Relaxed structures: In3GaSe3S

Shear strain was applied to In3GaSe3S between [11-20] and [0001]. The strain is the decrease of the right angle between them, in hundredths of a radian. Indices refer to the conventional cell of the ordered crystal (R3m). Only the atoms relaxed in the strained cells.

In3GaSe3S (R3m), relaxed in rev-vdW-DF2 (VASP):
{"group": "R3m", "cell": {"a": 3.948, "c": 49.406}, "sites": [["Ga", "3a", 0, 0, 0.5007], ["In", "3a", 0, 0, 0.055], ["In", "3a", 0, 0, 0.554], ["In", "3a", 0, 0, 0.9983], ["S", "3a", 0, 0, 0.3081], ["Se", "3a", 0, 0, 0.4156], ["Se", "3a", 0, 0, 0.8114], ["Se", "3a", 0, 0, 0.9145]]}

In3GaSe3S (R3m), +1.2% shear strain between [11-20] and [0001], relaxed in r2SCAN+D3(BJ) (VASP):
8
Lattice="-1.957 -0.0119 3.3896 -3.914 -0.0238 0 1.859 -16.5487 -1.1299" pbc="T T T"
Se -0.026 -9.321 -0.006
Se -0.048 -4.296 -0.002
In -3.908 -0.092 0.004
Se -2.059 -12.529 1.134
Ga -1.988 -8.24 1.123
In -1.998 -5.627 1.128
In -4.009 -13.866 2.264
S -3.902 -1.232 2.264

In3GaSe3S (R3m), +1.2% shear strain between [11-20] and [0001], relaxed in rev-vdW-DF2 (VASP):
8
Lattice="-1.9742 -0.0118 3.4193 -3.9483 -0.0237 0 1.8753 -16.4568 -1.1398" pbc="T T T"
Se -0.033 -9.319 0.001
Se -0.046 -4.225 -0.001
In 0.005 -0.085 0
Se -2.072 -12.415 1.14
Ga -2.013 -8.211 1.14
In -2.014 -5.576 1.139
In -4.039 -13.773 2.28
S -3.937 -1.268 2.28

In3GaSe3S (R3m), +2.4% shear strain between [11-20] and [0001], relaxed in r2SCAN+D3(BJ) (VASP):
8
Lattice="-1.957 -0.0238 3.3896 -3.914 -0.0476 0 1.7611 -16.5368 -1.1299" pbc="T T T"
Se -0.06 -9.32 -0.009
Se -0.097 -4.296 0.001
In -3.899 -0.116 0.002
Se -2.155 -12.541 1.137
Ga -2.029 -8.251 1.12
In -2.041 -5.638 1.131
In -4.098 -13.891 2.267
S -3.886 -1.257 2.262

In3GaSe3S (R3m), +2.4% shear strain between [11-20] and [0001], relaxed in rev-vdW-DF2 (VASP):
8
Lattice="-1.9742 -0.0237 3.4193 -3.9483 -0.0474 0 1.7765 -16.445 -1.1398" pbc="T T T"
Se -0.067 -9.319 -0.001
Se -0.098 -4.226 0.001
In -3.932 -0.131 -0.001
Se -2.169 -12.428 1.141
Ga -2.053 -8.223 1.139
In -2.059 -5.589 1.141
In -4.129 -13.797 2.281
S -3.919 -1.291 2.278

In3GaSe3S (R3m), +3.6% shear strain between [11-20] and [0001], relaxed in r2SCAN+D3(BJ) (VASP):
8
Lattice="-1.957 -0.0357 3.3896 -3.914 -0.0715 0 1.6631 -16.5249 -1.1299" pbc="T T T"
Se -0.097 -9.321 -0.008
Se -0.147 -4.299 0.002
In -3.885 -0.137 -0.001
Se -2.252 -12.553 1.138
Ga -2.073 -8.265 1.122
In -2.084 -5.653 1.131
In -4.188 -13.913 2.268
S -3.866 -1.277 2.258

In3GaSe3S (R3m), +3.6% shear strain between [11-20] and [0001], relaxed in rev-vdW-DF2 (VASP):
8
Lattice="-1.9742 -0.0355 3.4193 -3.9483 -0.0711 0 1.6777 -16.4331 -1.1398" pbc="T T T"
Se -0.098 -9.318 -0.005
Se -0.146 -4.228 0.003
In -3.923 -0.154 -0.004
Se -2.269 -12.44 1.146
Ga -2.09 -8.235 1.136
In -2.101 -5.602 1.142
In -4.223 -13.82 2.285
S -3.904 -1.313 2.275
